Orthorhombic GaAlNSb from first principles

GaAlNSb was modelled from GaAlNP (Pmn21; itself made from GaN by substitution) by replacing P by Sb.

We optimised the atoms and lattice with plane-wave PBEsol in VASP, keeping the symmetry. For comparison we relaxed it with the hybrid HSE06 (our DFT code) and the machine-learned potential MACE-MPA-0.

Computing times, on virtual CPUs of a shared AMD EPYC server
Method | k-points | One run
PBEsol (VASP) | 12×7×7 | not given
r2SCAN (our DFT code) | 12×7×7 | 75 s on 1 CPU
MN12-SX (VASP) | 6×4×4 | not given
HSE06 (our DFT code) | 11×7×7 | 87 s on 8 CPUs
MACE-MPA-0 | n/a | under 1 s on 1 CPU
One run is the wall time to compute the 8-atom cell from scratch, at fixed geometry with those k-points, plus any analysis of its bands, orbitals and charges, which differs between methods.

An atom moved by 0.9 Å as the cell relaxed, so its bonds may not be those that it was built with. The cell's proportions changed by 56% as it relaxed. A machine-learned potential finds that this structure, once disturbed, distorts and gains at least 16 meV per atom. HSE06 tends to make a metal's bands too wide and its moments too large, so a GGA is often nearer to measurement. The density of states is a broadened average over interpolated bands, and can be 20% or more from the value at the Fermi level itself.

Property | Method and value
Formation energy (eV/atom) | PBEsol gives −0.199, HSE06 gives −0.161, MACE-MPA-0 gives −0.178
Volume per atom (Å³) | PBEsol gives 17.90, HSE06 gives 18.88, MACE-MPA-0 gives 19.92
Bulk modulus (GPa) | MACE-MPA-0 gives 40
Density of states at E_F (states/eV per atom) | PBEsol gives 0.29, HSE06 gives 0.25

It has no band gap in PBEsol. It has none in HSE06 either.

At 0 K, PBEsol in our DFT code finds no imaginary vibration at the zone centre, though MACE-MPA-0 finds it unstable, with imaginary vibration in a supercell of 64 atoms (down to 127i cm⁻¹).

The crystal is orthorhombic (Pmn21). Its primitive cell in fractional coordinates:
a, b, c = 3.104, 8.604, 5.362 Å; α, β, γ = 90°, 90°, 90°
N 0.5 0.5564 0.3832
N 0 0.4436 0.8832
Al 0 0.2252 0.9294
Al 0.5 0.7748 0.4294
Sb 0 0.1388 0.4243
Sb 0.5 0.8612 0.9243
Ga 0.5 0.5509 0.0131
Ga 0 0.4491 0.5131